Relaxed structures: MgHg6Te7

A uniaxial stress strained MgHg6Te7 along [0001]. Positive strain is tensile. Indices refer to the conventional cell of the ordered crystal (R3m). On the cubic axes of the simpler crystal in which Mg and Hg aren't told apart, [0001] is of the type <111>. The atoms and the rest of the lattice relaxed, so that the only stress is the imposed one.

MgHg6Te7 (R3m), relaxed in HISS:
{"group": "R3m", "cell": {"a": 4.603, "c": 78.775}, "sites": [["Hg", "3a", 0, 0, 0.143], ["Hg", "3a", 0, 0, 0.4285], ["Hg", "3a", 0, 0, 0.5717], ["Hg", "3a", 0, 0, 0.7141], ["Hg", "3a", 0, 0, 0.8574], ["Hg", "3a", 0, 0, 0.9996], ["Mg", "3a", 0, 0, 0.286], ["Te", "3a", 0, 0, 0.1071], ["Te", "3a", 0, 0, 0.2504], ["Te", "3a", 0, 0, 0.3927], ["Te", "3a", 0, 0, 0.536], ["Te", "3a", 0, 0, 0.6782], ["Te", "3a", 0, 0, 0.8216], ["Te", "3a", 0, 0, 0.9636]]}

MgHg6Te7 (R3m), -1.6% uniaxial strain along [0001], relaxed in r2SCAN:
{"group": "R3m", "cell": {"a": 4.666, "c": 78.015}, "sites": [["Hg", "3a", 0, 0, 0.0005], ["Hg", "3a", 0, 0, 0.1421], ["Hg", "3a", 0, 0, 0.2859], ["Hg", "3a", 0, 0, 0.4277], ["Hg", "3a", 0, 0, 0.5713], ["Hg", "3a", 0, 0, 0.8567], ["Mg", "3a", 0, 0, 0.7138], ["Te", "3a", 0, 0, 0.0371], ["Te", "3a", 0, 0, 0.1785], ["Te", "3a", 0, 0, 0.3222], ["Te", "3a", 0, 0, 0.464], ["Te", "3a", 0, 0, 0.6076], ["Te", "3a", 0, 0, 0.7495], ["Te", "3a", 0, 0, 0.8931]]}

MgHg6Te7 (R3m), -1.6% uniaxial strain along [0001], relaxed in PBEsol:
{"group": "R3m", "cell": {"a": 4.625, "c": 77.317}, "sites": [["Hg", "3a", 0, 0, 0.1433], ["Hg", "3a", 0, 0, 0.4287], ["Hg", "3a", 0, 0, 0.5722], ["Hg", "3a", 0, 0, 0.7142], ["Hg", "3a", 0, 0, 0.8578], ["Hg", "3a", 0, 0, 0.9996], ["Mg", "3a", 0, 0, 0.2862], ["Te", "3a", 0, 0, 0.1069], ["Te", "3a", 0, 0, 0.2503], ["Te", "3a", 0, 0, 0.3924], ["Te", "3a", 0, 0, 0.5359], ["Te", "3a", 0, 0, 0.6779], ["Te", "3a", 0, 0, 0.8214], ["Te", "3a", 0, 0, 0.9631]]}

MgHg6Te7 (R3m), -1.6% uniaxial strain along [0001], relaxed in HISS:
{"group": "R3m", "cell": {"a": 4.623, "c": 77.509}, "sites": [["Hg", "3a", 0, 0, 0.1432], ["Hg", "3a", 0, 0, 0.4287], ["Hg", "3a", 0, 0, 0.572], ["Hg", "3a", 0, 0, 0.7143], ["Hg", "3a", 0, 0, 0.8577], ["Hg", "3a", 0, 0, 0.9997], ["Mg", "3a", 0, 0, 0.2862], ["Te", "3a", 0, 0, 0.1069], ["Te", "3a", 0, 0, 0.2503], ["Te", "3a", 0, 0, 0.3924], ["Te", "3a", 0, 0, 0.5359], ["Te", "3a", 0, 0, 0.678], ["Te", "3a", 0, 0, 0.8214], ["Te", "3a", 0, 0, 0.9633]]}

MgHg6Te7 (R3m), -0.8% uniaxial strain along [0001], relaxed in r2SCAN:
{"group": "R3m", "cell": {"a": 4.655, "c": 78.649}, "sites": [["Hg", "3a", 0, 0, 0.0006], ["Hg", "3a", 0, 0, 0.1423], ["Hg", "3a", 0, 0, 0.286], ["Hg", "3a", 0, 0, 0.4279], ["Hg", "3a", 0, 0, 0.5714], ["Hg", "3a", 0, 0, 0.8568], ["Mg", "3a", 0, 0, 0.7138], ["Te", "3a", 0, 0, 0.0369], ["Te", "3a", 0, 0, 0.1784], ["Te", "3a", 0, 0, 0.3221], ["Te", "3a", 0, 0, 0.4639], ["Te", "3a", 0, 0, 0.6075], ["Te", "3a", 0, 0, 0.7494], ["Te", "3a", 0, 0, 0.893]]}

MgHg6Te7 (R3m), -0.8% uniaxial strain along [0001], relaxed in PBEsol:
{"group": "R3m", "cell": {"a": 4.615, "c": 77.945}, "sites": [["Hg", "3a", 0, 0, 0.1431], ["Hg", "3a", 0, 0, 0.4286], ["Hg", "3a", 0, 0, 0.572], ["Hg", "3a", 0, 0, 0.7141], ["Hg", "3a", 0, 0, 0.8577], ["Hg", "3a", 0, 0, 0.9996], ["Mg", "3a", 0, 0, 0.2861], ["Te", "3a", 0, 0, 0.107], ["Te", "3a", 0, 0, 0.2503], ["Te", "3a", 0, 0, 0.3925], ["Te", "3a", 0, 0, 0.536], ["Te", "3a", 0, 0, 0.678], ["Te", "3a", 0, 0, 0.8215], ["Te", "3a", 0, 0, 0.9633]]}

MgHg6Te7 (R3m), -0.8% uniaxial strain along [0001], relaxed in HISS:
{"group": "R3m", "cell": {"a": 4.613, "c": 78.139}, "sites": [["Hg", "3a", 0, 0, 0.0004], ["Hg", "3a", 0, 0, 0.1424], ["Hg", "3a", 0, 0, 0.2858], ["Hg", "3a", 0, 0, 0.4281], ["Hg", "3a", 0, 0, 0.5714], ["Hg", "3a", 0, 0, 0.8569], ["Mg", "3a", 0, 0, 0.7139], ["Te", "3a", 0, 0, 0.0365], ["Te", "3a", 0, 0, 0.1785], ["Te", "3a", 0, 0, 0.3219], ["Te", "3a", 0, 0, 0.4641], ["Te", "3a", 0, 0, 0.6074], ["Te", "3a", 0, 0, 0.7496], ["Te", "3a", 0, 0, 0.893]]}

MgHg6Te7 (R3m), +0.8% uniaxial strain along [0001], relaxed in r2SCAN:
{"group": "R3m", "cell": {"a": 4.634, "c": 79.918}, "sites": [["Hg", "3a", 0, 0, 0.1429], ["Hg", "3a", 0, 0, 0.4284], ["Hg", "3a", 0, 0, 0.5718], ["Hg", "3a", 0, 0, 0.7139], ["Hg", "3a", 0, 0, 0.8575], ["Hg", "3a", 0, 0, 0.9993], ["Mg", "3a", 0, 0, 0.286], ["Te", "3a", 0, 0, 0.1072], ["Te", "3a", 0, 0, 0.2507], ["Te", "3a", 0, 0, 0.3927], ["Te", "3a", 0, 0, 0.5362], ["Te", "3a", 0, 0, 0.6782], ["Te", "3a", 0, 0, 0.8218], ["Te", "3a", 0, 0, 0.9634]]}

MgHg6Te7 (R3m), +0.8% uniaxial strain along [0001], relaxed in PBEsol:
{"group": "R3m", "cell": {"a": 4.594, "c": 79.202}, "sites": [["Hg", "3a", 0, 0, 0.1429], ["Hg", "3a", 0, 0, 0.4284], ["Hg", "3a", 0, 0, 0.5717], ["Hg", "3a", 0, 0, 0.714], ["Hg", "3a", 0, 0, 0.8574], ["Hg", "3a", 0, 0, 0.9995], ["Mg", "3a", 0, 0, 0.2859], ["Te", "3a", 0, 0, 0.1072], ["Te", "3a", 0, 0, 0.2505], ["Te", "3a", 0, 0, 0.3928], ["Te", "3a", 0, 0, 0.5361], ["Te", "3a", 0, 0, 0.6783], ["Te", "3a", 0, 0, 0.8217], ["Te", "3a", 0, 0, 0.9637]]}

MgHg6Te7 (R3m), +0.8% uniaxial strain along [0001], relaxed in HISS:
{"group": "R3m", "cell": {"a": 4.594, "c": 79.399}, "sites": [["Hg", "3a", 0, 0, 0.0005], ["Hg", "3a", 0, 0, 0.1427], ["Hg", "3a", 0, 0, 0.286], ["Hg", "3a", 0, 0, 0.4284], ["Hg", "3a", 0, 0, 0.5716], ["Hg", "3a", 0, 0, 0.8571], ["Mg", "3a", 0, 0, 0.7141], ["Te", "3a", 0, 0, 0.0362], ["Te", "3a", 0, 0, 0.1784], ["Te", "3a", 0, 0, 0.3216], ["Te", "3a", 0, 0, 0.464], ["Te", "3a", 0, 0, 0.6072], ["Te", "3a", 0, 0, 0.7495], ["Te", "3a", 0, 0, 0.8928]]}

MgHg6Te7 (R3m), +1.6% uniaxial strain along [0001], relaxed in r2SCAN:
{"group": "R3m", "cell": {"a": 4.624, "c": 80.552}, "sites": [["Hg", "3a", 0, 0, 0.0008], ["Hg", "3a", 0, 0, 0.1427], ["Hg", "3a", 0, 0, 0.2862], ["Hg", "3a", 0, 0, 0.4283], ["Hg", "3a", 0, 0, 0.5717], ["Hg", "3a", 0, 0, 0.8572], ["Mg", "3a", 0, 0, 0.7141], ["Te", "3a", 0, 0, 0.0364], ["Te", "3a", 0, 0, 0.1782], ["Te", "3a", 0, 0, 0.3217], ["Te", "3a", 0, 0, 0.4637], ["Te", "3a", 0, 0, 0.6072], ["Te", "3a", 0, 0, 0.7492], ["Te", "3a", 0, 0, 0.8927]]}

MgHg6Te7 (R3m), +1.6% uniaxial strain along [0001], relaxed in PBEsol:
{"group": "R3m", "cell": {"a": 4.584, "c": 79.831}, "sites": [["Hg", "3a", 0, 0, 0.1428], ["Hg", "3a", 0, 0, 0.4283], ["Hg", "3a", 0, 0, 0.5715], ["Hg", "3a", 0, 0, 0.7139], ["Hg", "3a", 0, 0, 0.8572], ["Hg", "3a", 0, 0, 0.9994], ["Mg", "3a", 0, 0, 0.2858], ["Te", "3a", 0, 0, 0.1073], ["Te", "3a", 0, 0, 0.2505], ["Te", "3a", 0, 0, 0.3929], ["Te", "3a", 0, 0, 0.5362], ["Te", "3a", 0, 0, 0.6784], ["Te", "3a", 0, 0, 0.8218], ["Te", "3a", 0, 0, 0.9638]]}

MgHg6Te7 (R3m), +1.6% uniaxial strain along [0001], relaxed in HISS:
{"group": "R3m", "cell": {"a": 4.584, "c": 80.029}, "sites": [["Hg", "3a", 0, 0, 0.1428], ["Hg", "3a", 0, 0, 0.4284], ["Hg", "3a", 0, 0, 0.5715], ["Hg", "3a", 0, 0, 0.7139], ["Hg", "3a", 0, 0, 0.8572], ["Hg", "3a", 0, 0, 0.9995], ["Mg", "3a", 0, 0, 0.2859], ["Te", "3a", 0, 0, 0.1073], ["Te", "3a", 0, 0, 0.2505], ["Te", "3a", 0, 0, 0.3929], ["Te", "3a", 0, 0, 0.5361], ["Te", "3a", 0, 0, 0.6785], ["Te", "3a", 0, 0, 0.8217], ["Te", "3a", 0, 0, 0.964]]}

MgHg6Te7 (R3m), +1.6% uniaxial strain along [0001], other dimensions held, relaxed in r2SCAN:
{"group": "R3m", "cell": {"a": 4.645, "c": 80.552}, "sites": [["Hg", "3a", 0, 0, 0.0007], ["Hg", "3a", 0, 0, 0.1426], ["Hg", "3a", 0, 0, 0.2862], ["Hg", "3a", 0, 0, 0.4282], ["Hg", "3a", 0, 0, 0.5717], ["Hg", "3a", 0, 0, 0.8571], ["Mg", "3a", 0, 0, 0.7141], ["Te", "3a", 0, 0, 0.0365], ["Te", "3a", 0, 0, 0.1782], ["Te", "3a", 0, 0, 0.3218], ["Te", "3a", 0, 0, 0.4637], ["Te", "3a", 0, 0, 0.6072], ["Te", "3a", 0, 0, 0.7493], ["Te", "3a", 0, 0, 0.8927]]}

MgHg6Te7 (R3m), +1.6% uniaxial strain along [0001], other dimensions held, relaxed in PBEsol:
{"group": "R3m", "cell": {"a": 4.604, "c": 79.831}, "sites": [["Hg", "3a", 0, 0, 0.0005], ["Hg", "3a", 0, 0, 0.1427], ["Hg", "3a", 0, 0, 0.2861], ["Hg", "3a", 0, 0, 0.4284], ["Hg", "3a", 0, 0, 0.5716], ["Hg", "3a", 0, 0, 0.8572], ["Mg", "3a", 0, 0, 0.7141], ["Te", "3a", 0, 0, 0.0362], ["Te", "3a", 0, 0, 0.1783], ["Te", "3a", 0, 0, 0.3216], ["Te", "3a", 0, 0, 0.4639], ["Te", "3a", 0, 0, 0.6072], ["Te", "3a", 0, 0, 0.7496], ["Te", "3a", 0, 0, 0.8927]]}

MgHg6Te7 (R3m), +1.6% uniaxial strain along [0001], other dimensions held, relaxed in HISS:
{"group": "R3m", "cell": {"a": 4.603, "c": 80.029}, "sites": [["Hg", "3a", 0, 0, 0.0005], ["Hg", "3a", 0, 0, 0.1428], ["Hg", "3a", 0, 0, 0.286], ["Hg", "3a", 0, 0, 0.4285], ["Hg", "3a", 0, 0, 0.5716], ["Hg", "3a", 0, 0, 0.8572], ["Mg", "3a", 0, 0, 0.7141], ["Te", "3a", 0, 0, 0.0361], ["Te", "3a", 0, 0, 0.1783], ["Te", "3a", 0, 0, 0.3216], ["Te", "3a", 0, 0, 0.4639], ["Te", "3a", 0, 0, 0.6072], ["Te", "3a", 0, 0, 0.7495], ["Te", "3a", 0, 0, 0.8927]]}
